Relaxed structures: BaPdO3

Films of BaPdO3 with (100) faces were cut to different thicknesses. Each has the bulk's composition, and bare surfaces. Indices refer to the conventional cell of the ordered crystal (C2/m). The in-plane lattice was held at the bulk's, and all atoms relaxed.

BaPdO3 (C2/m), relaxed in HSE06:
{"group": "C2/m", "cell": {"a": 10.059, "b": 5.706, "c": 5.297, "beta": 101.04}, "sites": [["Ba", "4i", 0.1686, 0.5, 0.7349], ["O", "4i", 0.1513, 0, 0.807], ["O", "8j", 0.0761, 0.2262, 0.2801], ["Pd", "2a", 0, 0, 0], ["Pd", "2c", 0, 0, 0.5]]}

BaPdO3 (C2/m), relaxed in r2SCAN+rVV10:
{"group": "C2/m", "cell": {"a": 9.918, "b": 5.663, "c": 5.288, "beta": 99.45}, "sites": [["Ba", "4i", 0.1674, 0.5, 0.7402], ["O", "4i", 0.155, 0, 0.7996], ["O", "8j", 0.0781, 0.2317, 0.2759], ["Pd", "2a", 0, 0, 0], ["Pd", "2c", 0, 0, 0.5]]}

The (100) surface of BaPdO3 (C2/m), 4.9 Å film, relaxed in HSE06:
10
Lattice="5.7069 0 0 0 5.2981 0 0 0 16.2943" pbc="T T F"
O 2.853 0.325 6.648
Ba 0 0.325 6.705
O 1.505 2.974 7.462
O 4.202 2.974 7.462
Pd 2.853 1.649 8.147
Pd 2.853 4.298 8.147
O 1.505 0.325 8.832
O 4.202 0.325 8.832
Ba 0 2.974 9.589
O 2.853 2.974 9.646

The (100) surface of BaPdO3 (C2/m), 4.9 Å film, relaxed in PBEsol:
10
Lattice="5.6282 0 0 0 5.337 0 0 0 16.2943" pbc="T T F"
O 2.814 0.327 6.641
Ba 0 0.327 6.716
O 1.462 2.996 7.447
O 4.166 2.996 7.447
Pd 2.814 1.662 8.147
Pd 2.814 4.33 8.147
O 1.462 0.327 8.848
O 4.166 0.327 8.848
Ba 0 2.996 9.579
O 2.814 2.996 9.653

The (100) surface of BaPdO3 (C2/m), 4.9 Å film, relaxed in r2SCAN:
10
Lattice="5.7012 0 0 0 5.3167 0 0 0 16.2943" pbc="T T F"
O 2.851 0.326 6.63
Ba 0 0.326 6.694
O 1.486 2.984 7.444
O 4.215 2.984 7.444
Pd 2.851 1.655 8.147
Pd 2.851 4.314 8.147
O 1.486 0.326 8.85
O 4.215 0.326 8.85
Ba 0 2.984 9.6
O 2.851 2.984 9.664

The (100) surface of BaPdO3 (C2/m), 4.9 Å film, relaxed in r2SCAN+rVV10:
10
Lattice="5.663 0 0 0 5.2878 0 0 0 16.2943" pbc="T T F"
O 2.831 0.324 6.629
Ba 0 0.324 6.692
O 1.468 2.968 7.437
O 4.195 2.968 7.437
Pd 2.831 1.646 8.147
Pd 2.831 4.29 8.147
O 1.468 0.324 8.857
O 4.195 0.324 8.857
Ba 0 2.968 9.602
O 2.831 2.968 9.665

The (100) surface of BaPdO3 (C2/m), 9.7 Å film, relaxed in HSE06:
20
Lattice="5.7069 0 0 0 5.2981 0 0 0 21.162" pbc="T T F"
O 2.853 0.399 6.606
Ba 0 5.16 6.725
O 1.53 3.092 7.399
O 4.176 3.092 7.399
Pd 2.853 1.75 8.065
Pd 2.853 4.388 8.098
O 1.547 0.439 8.822
O 4.16 0.439 8.822
O 2.853 3.06 9.602
Ba 0 2.483 9.806
Ba 2.853 5.114 11.356
O 0 4.537 11.56
O 1.306 1.86 12.34
O 4.4 1.86 12.34
Pd 0 0.549 13.097
Pd 0 3.209 13.064
O 1.323 4.505 13.763
O 4.384 4.505 13.763
Ba 2.853 2.437 14.437
O 0 1.9 14.556

The (100) surface of BaPdO3 (C2/m), 9.7 Å film, relaxed in PBEsol:
20
Lattice="5.6282 0 0 0 5.337 0 0 0 21.162" pbc="T T F"
O 2.814 0.402 6.634
Ba 0 5.186 6.772
O 1.487 3.117 7.429
O 4.142 3.117 7.429
Pd 2.814 1.765 8.101
Pd 2.814 4.424 8.138
O 1.502 0.443 8.868
O 4.126 0.443 8.868
O 2.814 3.084 9.647
Ba 0 2.501 9.814
Ba 2.814 5.152 11.348
O 0 4.569 11.515
O 1.312 1.874 12.294
O 4.316 1.874 12.294
Pd 0 3.23 13.024
Pd 0 0.551 13.061
O 1.327 4.537 13.733
O 4.301 4.537 13.733
Ba 2.814 2.467 14.39
O 0 1.914 14.528

The (100) surface of BaPdO3 (C2/m), 9.7 Å film, relaxed in r2SCAN:
20
Lattice="5.7012 0 0 0 5.3167 0 0 0 21.162" pbc="T T F"
O 2.851 0.356 6.59
Ba 0 5.182 6.718
O 1.51 3.054 7.39
O 4.191 3.054 7.39
Pd 2.851 1.71 8.07
Pd 2.851 4.357 8.101
O 1.527 0.392 8.841
O 4.174 0.392 8.841
O 2.851 3.026 9.626
Ba 0 2.492 9.807
Ba 2.851 5.133 11.355
O 0 4.598 11.536
O 1.323 1.916 12.321
O 4.378 1.916 12.321
Pd 0 0.597 13.092
Pd 0 3.267 13.061
O 1.341 4.57 13.772
O 4.36 4.57 13.772
Ba 2.851 2.443 14.444
O 0 1.952 14.572

The (100) surface of BaPdO3 (C2/m), 9.7 Å film, relaxed in r2SCAN+rVV10:
20
Lattice="5.663 0 0 0 5.2878 0 0 0 21.162" pbc="T T F"
O 2.831 0.324 6.603
Ba 0 5.158 6.728
O 1.49 3.003 7.4
O 4.173 3.003 7.4
Pd 2.831 1.669 8.086
Pd 2.831 4.301 8.115
O 1.508 0.356 8.86
O 4.155 0.356 8.86
O 2.831 2.978 9.643
Ba 0 2.479 9.811
Ba 2.831 5.103 11.351
O 0 4.604 11.52
O 1.324 1.939 12.302
O 4.339 1.939 12.302
Pd 0 3.282 13.047
Pd 0 0.626 13.076
O 1.341 4.579 13.762
O 4.322 4.579 13.762
Ba 2.831 2.425 14.434
O 0 1.971 14.559

The (100) surface of BaPdO3 (C2/m), 14.6 Å film, relaxed in HSE06:
30
Lattice="5.7069 0 0 0 5.2981 0 0 0 26.0298" pbc="T T F"
O 2.853 0.35 6.571
Ba 0 5.106 6.69
O 1.531 3.039 7.362
O 4.175 3.039 7.362
Pd 2.853 1.698 8.031
Pd 2.853 4.337 8.061
O 1.549 0.385 8.789
O 4.158 0.385 8.789
O 2.853 3.014 9.563
Ba 0 2.418 9.767
Ba 2.853 4.978 11.357
O 0 4.615 11.517
O 1.295 1.962 12.271
O 4.412 1.962 12.271
Pd 0 0.65 13.015
Pd 0 3.299 13.015
O 1.295 4.636 13.759
O 4.412 4.636 13.759
O 0 1.983 14.512
Ba 2.853 1.62 14.673
Ba 0 4.18 16.263
O 2.853 3.584 16.467
O 1.549 0.914 17.241
O 4.158 0.914 17.241
Pd 2.853 2.261 17.969
Pd 2.853 4.9 17.999
O 1.531 3.559 18.668
O 4.175 3.559 18.668
Ba 0 1.492 19.34
O 2.853 0.95 19.459

The (100) surface of BaPdO3 (C2/m), 14.6 Å film, relaxed in PBEsol:
30
Lattice="5.6282 0 0 0 5.337 0 0 0 26.0298" pbc="T T F"
O 2.814 0.39 6.634
Ba 0 5.17 6.774
O 1.488 3.101 7.426
O 4.14 3.101 7.426
Pd 2.814 1.75 8.102
Pd 2.814 4.41 8.136
O 1.504 0.427 8.872
O 4.124 0.427 8.872
O 2.814 3.074 9.644
Ba 0 2.477 9.812
Ba 2.814 5.065 11.373
O 0 4.649 11.508
O 1.303 1.975 12.267
O 4.325 1.975 12.267
Pd 0 0.655 13.015
Pd 0 3.323 13.015
O 1.303 4.671 13.763
O 4.325 4.671 13.763
O 0 1.997 14.522
Ba 2.814 1.581 14.657
Ba 0 4.17 16.218
O 2.814 3.572 16.386
O 1.504 0.883 17.158
O 4.124 0.883 17.158
Pd 2.814 2.237 17.894
Pd 2.814 4.896 17.928
O 1.488 3.545 18.603
O 4.14 3.545 18.603
Ba 0 1.476 19.256
O 2.814 0.919 19.395

The (100) surface of BaPdO3 (C2/m), 14.6 Å film, relaxed in r2SCAN:
30
Lattice="5.7012 0 0 0 5.3167 0 0 0 26.0298" pbc="T T F"
O 2.851 0.302 6.56
Ba 0 5.12 6.688
O 1.511 2.998 7.357
O 4.191 2.998 7.357
Pd 2.851 1.654 8.04
Pd 2.851 4.302 8.069
O 1.529 0.334 8.814
O 4.172 0.334 8.814
O 2.851 2.975 9.591
Ba 0 2.421 9.769
Ba 2.851 4.989 11.356
O 0 4.632 11.496
O 1.314 1.97 12.261
O 4.387 1.97 12.261
Pd 0 0.652 13.015
Pd 0 3.311 13.015
O 1.314 4.652 13.769
O 4.387 4.652 13.769
O 0 1.989 14.533
Ba 2.851 1.632 14.673
Ba 0 4.2 16.261
O 2.851 3.646 16.439
O 1.529 0.97 17.215
O 4.172 0.97 17.215
Pd 2.851 2.319 17.961
Pd 2.851 4.967 17.99
O 1.511 3.623 18.673
O 4.191 3.623 18.673
Ba 0 1.501 19.341
O 2.851 1.002 19.47

The (100) surface of BaPdO3 (C2/m), 14.6 Å film, relaxed in r2SCAN+rVV10:
30
Lattice="5.663 0 0 0 5.2878 0 0 0 26.0298" pbc="T T F"
O 2.831 0.235 6.59
Ba 0 5.064 6.716
O 1.491 2.912 7.383
O 4.172 2.912 7.383
Pd 2.831 1.578 8.073
Pd 2.831 4.211 8.1
O 1.51 0.264 8.851
O 4.153 0.264 8.851
O 2.831 2.892 9.624
Ba 0 2.378 9.788
Ba 2.831 4.931 11.37
O 0 4.607 11.494
O 1.316 1.96 12.26
O 4.347 1.96 12.26
Pd 0 0.649 13.015
Pd 0 3.293 13.015
O 1.316 4.625 13.77
O 4.347 4.625 13.77
O 0 1.978 14.536
Ba 2.831 1.654 14.66
Ba 0 4.207 16.242
O 2.831 3.693 16.406
O 1.51 1.033 17.179
O 4.153 1.033 17.179
Pd 2.831 2.374 17.93
Pd 2.831 5.007 17.957
O 1.491 3.673 18.647
O 4.172 3.673 18.647
Ba 0 1.521 19.314
O 2.831 1.062 19.44

The (100) surface of BaPdO3 (C2/m), 19.5 Å film, relaxed in HSE06:
40
Lattice="5.7069 0 0 0 5.2981 0 0 0 30.8975" pbc="T T F"
O 2.853 0.308 6.541
Ba 0 5.06 6.662
O 1.531 2.998 7.331
O 4.176 2.998 7.331
Pd 2.853 1.656 8
Pd 2.853 4.295 8.031
O 1.548 0.344 8.759
O 4.158 0.344 8.759
O 2.853 2.973 9.533
Ba 0 2.373 9.738
Ba 2.853 4.932 11.324
O 0 4.579 11.486
O 1.294 1.922 12.238
O 4.413 1.922 12.238
Pd 0 0.611 12.985
Pd 0 3.26 12.982
O 1.293 4.595 13.732
O 4.414 4.595 13.732
O 0 1.95 14.478
Ba 2.853 1.551 14.642
Ba 0 4.047 16.255
O 2.853 3.649 16.42
O 1.561 1.003 17.165
O 4.146 1.003 17.165
Pd 2.853 2.338 17.916
Pd 2.853 4.988 17.912
O 1.559 3.676 18.66
O 4.148 3.676 18.66
O 2.853 1.019 19.411
Ba 0 0.666 19.574
Ba 2.853 3.225 21.16
O 0 2.626 21.365
O 1.305 5.254 22.138
O 4.402 5.254 22.138
Pd 0 1.303 22.867
Pd 0 3.942 22.897
O 1.322 2.601 23.566
O 4.385 2.601 23.566
Ba 2.853 0.538 24.236
O 0 5.29 24.357

The (100) surface of BaPdO3 (C2/m), 19.5 Å film, relaxed in PBEsol:
40
Lattice="5.6282 0 0 0 5.337 0 0 0 30.8975" pbc="T T F"
O 2.814 0.37 6.637
Ba 0 5.15 6.776
O 1.488 3.081 7.429
O 4.14 3.081 7.429
Pd 2.814 1.73 8.104
Pd 2.814 4.389 8.138
O 1.504 0.406 8.874
O 4.124 0.406 8.874
O 2.814 3.054 9.646
Ba 0 2.457 9.814
Ba 2.814 5.046 11.377
O 0 4.639 11.51
O 1.302 1.961 12.267
O 4.326 1.961 12.267
Pd 0 0.641 13.019
Pd 0 3.311 13.015
O 1.3 4.657 13.771
O 4.328 4.657 13.771
O 0 1.989 14.521
Ba 2.814 1.556 14.659
Ba 0 4.083 16.239
O 2.814 3.65 16.376
O 1.514 0.982 17.127
O 4.115 0.982 17.127
Pd 2.814 2.329 17.882
Pd 2.814 4.998 17.879
O 1.512 3.679 18.631
O 4.116 3.679 18.631
O 2.814 1 19.387
Ba 0 0.593 19.521
Ba 2.814 3.182 21.083
O 0 2.586 21.251
O 1.31 5.234 22.023
O 4.319 5.234 22.023
Pd 0 1.251 22.759
Pd 0 3.91 22.793
O 1.326 2.559 23.469
O 4.302 2.559 23.469
Ba 2.814 0.49 24.121
O 0 5.27 24.261

The (100) surface of BaPdO3 (C2/m), 19.5 Å film, relaxed in r2SCAN:
40
Lattice="5.7012 0 0 0 5.3167 0 0 0 30.8975" pbc="T T F"
O 2.851 0.234 6.529
Ba 0 5.054 6.657
O 1.511 2.929 7.325
O 4.19 2.929 7.325
Pd 2.851 1.586 8.009
Pd 2.851 4.233 8.038
O 1.53 0.266 8.783
O 4.172 0.266 8.783
O 2.851 2.907 9.56
Ba 0 2.353 9.739
Ba 2.851 4.921 11.326
O 0 4.577 11.467
O 1.313 1.911 12.229
O 4.388 1.911 12.229
Pd 0 0.594 12.987
Pd 0 3.254 12.984
O 1.311 4.593 13.745
O 4.39 4.593 13.745
O 0 1.937 14.5
Ba 2.851 1.56 14.638
Ba 0 4.058 16.26
O 2.851 3.681 16.397
O 1.54 1.025 17.152
O 4.162 1.025 17.152
Pd 2.851 2.364 17.914
Pd 2.851 5.024 17.91
O 1.538 3.707 18.669
O 4.164 3.707 18.669
O 2.851 1.041 19.431
Ba 0 0.697 19.571
Ba 2.851 3.265 21.158
O 0 2.711 21.338
O 1.321 0.036 22.114
O 4.38 0.036 22.114
Pd 0 1.385 22.86
Pd 0 4.032 22.889
O 1.34 2.689 23.572
O 4.361 2.689 23.572
Ba 2.851 0.564 24.24
O 0 0.067 24.369

The (100) surface of BaPdO3 (C2/m), 19.5 Å film, relaxed in r2SCAN+rVV10:
40
Lattice="5.663 0 0 0 5.2878 0 0 0 30.8975" pbc="T T F"
O 2.831 0.143 6.577
Ba 0 4.972 6.703
O 1.491 2.82 7.37
O 4.172 2.82 7.37
Pd 2.831 1.486 8.061
Pd 2.831 4.119 8.087
O 1.51 0.172 8.838
O 4.153 0.172 8.838
O 2.831 2.8 9.612
Ba 0 2.285 9.776
Ba 2.831 4.838 11.357
O 0 4.521 11.482
O 1.315 1.871 12.245
O 4.348 1.871 12.245
Pd 0 0.56 13.005
Pd 0 3.205 13.001
O 1.313 4.535 13.764
O 4.35 4.535 13.764
O 0 1.895 14.52
Ba 2.831 1.553 14.639
Ba 0 4.034 16.258
O 2.831 3.693 16.378
O 1.518 1.052 17.133
O 4.144 1.052 17.133
Pd 2.831 2.382 17.896
Pd 2.831 5.027 17.893
O 1.516 3.716 18.652
O 4.147 3.716 18.652
O 2.831 1.066 19.415
Ba 0 0.749 19.541
Ba 2.831 3.302 21.122
O 0 2.787 21.286
O 1.321 0.128 22.059
O 4.342 0.128 22.059
Pd 0 1.469 22.81
Pd 0 4.102 22.837
O 1.34 2.767 23.527
O 4.323 2.767 23.527
Ba 2.831 0.615 24.194
O 0 0.156 24.321
